Relaxed structures: Al5Co2MnPtNi

In Al5Co2MnPtNi, every Ni atom was replaced by Cu, Ir or Au. Each began in the structure of Al5Co2MnPtNi, and the atoms and the lattice relaxed within its symmetry.

Al5Co2MnPtAu (Pm), held on the lattice of Al5Co2MnPtNi, spin-polarized, relaxed in PBEsol (VASP):
{"group": "Pm", "cell": {"a": 6.441, "b": 2.862, "c": 6.573, "beta": 91.42}, "sites": [["Al", "1a", 0.0043, 0, 0.0161], ["Al", "1a", 0.1939, 0, 0.6082], ["Al", "1a", 0.3956, 0, 0.1749], ["Al", "1a", 0.5837, 0, 0.8289], ["Al", "1a", 0.8224, 0, 0.3728], ["Au", "1b", 0.5061, 0.5, 0.4932], ["Co", "1b", 0.2891, 0.5, 0.8968], ["Co", "1b", 0.7018, 0.5, 0.0983], ["Mn", "1b", 0.1143, 0.5, 0.3063], ["Pt", "1b", 0.8888, 0.5, 0.7045]]}
